Relaxed structures: GeSe

One point defect at a time was put into GeSe: Ge-on-Se antisite; Ge interstitial. The perfect cell has 32 atoms. Its lattice was held, and the atoms relaxed.

A neutral Ge-on-Se antisite in GeSe (Pnma), 32-atom cell, relaxed in rVV10:
32
Lattice="0 0 -8.9836 0 -7.8943 -4.4918 -11.2578 0 0" pbc="T T T"
Ge -4.345 -6.908 -11.934
Se -9.629 -4.949 -11.209
Ge -1.88 -6.908 -11.099
Ge -7.045 -4.955 -10.67
Ge -1.197 -4.885 -9.602
Ge -1.521 -0.923 -9.455
Se -3.849 -4.975 -9.056
Se -4.062 -1.034 -9.055
Se -7.267 -6.908 -8.924
Se -7.253 -2.981 -8.936
Ge -9.849 -6.908 -8.404
Ge -9.851 -2.986 -8.442
Ge -4.202 -6.908 -7.338
Ge -4.158 -3.026 -7.292
Se -1.658 -6.908 -6.726
Se -9.649 -4.928 -6.669
Se -1.589 -3.028 -6.742
Se -9.629 -0.972 -6.718
Ge -7.082 -4.915 -6.198
Ge -7.045 -0.966 -6.178
Ge -1.197 -1.036 -5.11
Ge -1.521 -4.998 -4.963
Se -4.062 -4.887 -4.563
Se -3.849 -0.946 -4.564
Se -7.302 -6.908 -4.471
Se -7.253 -2.94 -4.445
Ge -9.85 -6.908 -3.96
Ge -9.851 -2.934 -3.95
Ge -4.158 -2.895 -2.8
Se -1.589 -2.893 -2.25
Se -9.649 -0.993 -2.178
Ge -7.082 -1.006 -1.706

A neutral Ge interstitial in GeSe (Pnma), 32-atom cell, relaxed in rVV10:
33
Lattice="0 0 -8.9836 0 -7.8943 -4.4918 -11.2578 0 0" pbc="T T T"
Ge -3.953 -6.918 -11.82
Se -1.442 -6.918 -11.179
Se -9.7 -4.962 -11.156
Ge -6.467 -6.918 -11.016
Ge -7.19 -4.433 -11.015
Ge -1.445 -0.994 -9.508
Ge -1.423 -4.903 -9.448
Se -4.007 -4.955 -9.041
Se -4.023 -1 -9.01
Se -7.325 -2.959 -8.834
Ge -9.852 -6.918 -8.397
Se -7.25 -6.918 -8.43
Ge -9.947 -2.982 -8.408
Ge -4.194 -6.918 -7.292
Ge -4.233 -2.987 -7.268
Se -1.632 -6.918 -6.768
Se -1.661 -2.971 -6.744
Se -9.7 -0.98 -6.664
Se -9.751 -4.92 -6.631
Ge -7.19 -1.508 -6.523
Ge -7.152 -4.987 -6.434
Ge -1.445 -4.948 -5.016
Ge -1.423 -1.038 -4.956
Se -7.388 -6.918 -4.597
Se -4.023 -4.942 -4.518
Se -4.007 -0.986 -4.549
Se -7.325 -2.983 -4.342
Ge -9.954 -6.918 -3.949
Ge -9.947 -2.96 -3.916
Ge -4.233 -2.955 -2.776
Se -1.661 -2.971 -2.253
Se -9.751 -1.022 -2.139
Ge -7.152 -0.954 -1.943
